Relaxed structures: Zr3Sn

Films of Zr3Sn with (111) faces were cut to different thicknesses. Each has the bulk's composition, and bare surfaces. The in-plane lattice was held at the bulk's, and all atoms relaxed.

The (111) surface of Zr3Sn (Pm-3m), 7.6 Å film, relaxed in r2SCAN:
12
Lattice="6.3168 0 0 -3.1584 5.4705 0 0 0 18.0945" pbc="T T F"
Sn 3.158 1.824 6.294
Zr 0 1.847 6.58
Zr -1.559 4.547 6.58
Zr 1.559 4.547 6.58
Zr 1.579 0.912 9.047
Zr 4.738 0.912 9.047
Sn 0 3.647 9.047
Zr 3.158 3.647 9.047
Zr -1.559 2.747 11.514
Zr 1.559 2.747 11.514
Zr 0 5.447 11.514
Sn 0 0 11.801

The (111) surface of Zr3Sn (Pm-3m), 7.6 Å film, relaxed in PBEsol:
12
Lattice="6.2396 0 0 -3.1198 5.4036 0 0 0 18.0945" pbc="T T F"
Sn 3.12 1.801 6.302
Zr 0 1.83 6.621
Zr -1.535 4.489 6.621
Zr 1.535 4.489 6.621
Zr 1.56 0.901 9.047
Zr 4.68 0.901 9.047
Sn 0 3.602 9.047
Zr 3.12 3.602 9.047
Zr -1.535 2.716 11.474
Zr 1.535 2.716 11.474
Zr 0 5.375 11.474
Sn 0 0 11.793

The (111) surface of Zr3Sn (Pm-3m), 10.2 Å film, relaxed in r2SCAN:
16
Lattice="6.3168 0 0 -3.1584 5.4705 0 0 0 20.6417" pbc="T T F"
Sn 3.158 1.824 6.26
Zr 0 1.87 6.585
Zr -1.539 4.536 6.585
Zr 1.539 4.536 6.585
Zr 1.582 0.913 9.02
Zr 4.735 0.913 9.02
Zr 3.158 3.644 9.02
Sn 0 3.647 9.068
Sn 0 0 11.574
Zr 3.158 0.003 11.622
Zr 1.582 2.734 11.622
Zr 4.735 2.734 11.622
Zr 0 1.777 14.056
Zr -1.619 4.582 14.056
Zr 1.619 4.582 14.056
Sn 3.158 1.824 14.382

The (111) surface of Zr3Sn (Pm-3m), 10.2 Å film, relaxed in PBEsol:
16
Lattice="6.2396 0 0 -3.1198 5.4036 0 0 0 20.6417" pbc="T T F"
Sn 3.12 1.801 6.279
Zr 0 1.855 6.646
Zr -1.514 4.476 6.646
Zr 1.514 4.476 6.646
Zr 1.566 0.904 9.034
Zr 4.673 0.904 9.034
Zr 3.12 3.595 9.034
Sn 0 3.602 9.098
Sn 0 0 11.544
Zr 3.12 0.007 11.608
Zr 1.566 2.698 11.608
Zr 4.673 2.698 11.608
Zr 0 1.748 13.996
Zr -1.606 4.53 13.996
Zr 1.606 4.53 13.996
Sn 3.12 1.801 14.363

The (111) surface of Zr3Sn (Pm-3m), 12.7 Å film, relaxed in r2SCAN:
20
Lattice="6.3168 0 0 -3.1584 5.4705 0 0 0 23.189" pbc="T T F"
Sn 3.158 1.824 6.265
Zr 0 1.868 6.557
Zr -1.541 4.536 6.557
Zr 1.541 4.536 6.557
Zr 1.565 0.904 9.017
Zr 4.752 0.904 9.017
Sn 0 3.647 9.034
Zr 3.158 3.663 9.017
Sn 0 0 11.594
Zr 3.158 0 11.594
Zr -1.579 2.735 11.594
Zr 1.579 2.735 11.594
Zr 0 1.807 14.172
Sn 3.158 1.824 14.155
Zr -1.593 4.567 14.172
Zr 1.593 4.567 14.172
Zr 1.618 0.934 16.632
Zr 4.699 0.934 16.632
Zr 3.158 3.602 16.632
Sn 0 3.647 16.923

The (111) surface of Zr3Sn (Pm-3m), 12.7 Å film, relaxed in PBEsol:
20
Lattice="6.2396 0 0 -3.1198 5.4036 0 0 0 23.189" pbc="T T F"
Sn 3.12 1.801 6.301
Zr 0 1.85 6.631
Zr -1.517 4.478 6.631
Zr 1.517 4.478 6.631
Zr 1.548 0.894 9.052
Zr 4.691 0.894 9.052
Sn 0 3.602 9.073
Zr 3.12 3.616 9.052
Sn 0 0 11.594
Zr 3.12 0 11.594
Zr -1.56 2.702 11.594
Zr 1.56 2.702 11.594
Zr 0 1.788 14.137
Sn 3.12 1.801 14.116
Zr -1.571 4.51 14.137
Zr 1.571 4.51 14.137
Zr 1.602 0.925 16.558
Zr 4.637 0.925 16.558
Zr 3.12 3.553 16.558
Sn 0 3.602 16.888

The (111) surface of Zr3Sn (Pm-3m), 15.3 Å film, relaxed in r2SCAN:
24
Lattice="6.3168 0 0 -3.1584 5.4705 0 0 0 25.7362" pbc="T T F"
Sn 3.158 1.824 6.245
Zr 0 1.866 6.54
Zr -1.542 4.537 6.54
Zr 1.542 4.537 6.54
Zr 1.57 0.906 8.988
Zr 4.747 0.906 8.988
Sn 0 3.647 9.026
Zr 3.158 3.658 8.988
Sn 0 0 11.578
Zr 3.158 0.01 11.58
Zr 1.588 2.73 11.58
Zr 4.729 2.73 11.58
Zr 0 1.813 14.157
Sn 3.158 1.824 14.159
Zr -1.588 4.564 14.157
Zr 1.588 4.564 14.157
Zr 1.589 0.917 16.748
Zr 4.728 0.917 16.748
Sn 0 3.647 16.71
Zr 3.158 3.636 16.748
Zr -1.542 2.757 19.196
Zr 1.542 2.757 19.196
Zr 0 5.428 19.196
Sn 0 0 19.491

The (111) surface of Zr3Sn (Pm-3m), 15.3 Å film, relaxed in PBEsol:
24
Lattice="6.2396 0 0 -3.1198 5.4036 0 0 0 25.7362" pbc="T T F"
Sn 3.12 1.801 6.298
Zr 0 1.851 6.629
Zr -1.517 4.478 6.629
Zr 1.517 4.478 6.629
Zr 1.555 0.897 9.036
Zr 4.685 0.897 9.036
Zr 3.12 3.609 9.036
Sn 0 3.602 9.082
Sn 0 0 11.583
Zr 3.12 0.013 11.601
Zr 1.571 2.695 11.601
Zr 4.668 2.695 11.601
Zr 0 1.788 14.135
Zr -1.571 4.51 14.135
Zr 1.571 4.51 14.135
Sn 3.12 1.801 14.153
Zr 1.565 0.904 16.7
Zr 4.674 0.904 16.7
Sn 0 3.602 16.654
Zr 3.12 3.596 16.7
Zr -1.517 2.727 19.108
Zr 1.517 2.727 19.108
Zr 0 5.354 19.108
Sn 0 0 19.438
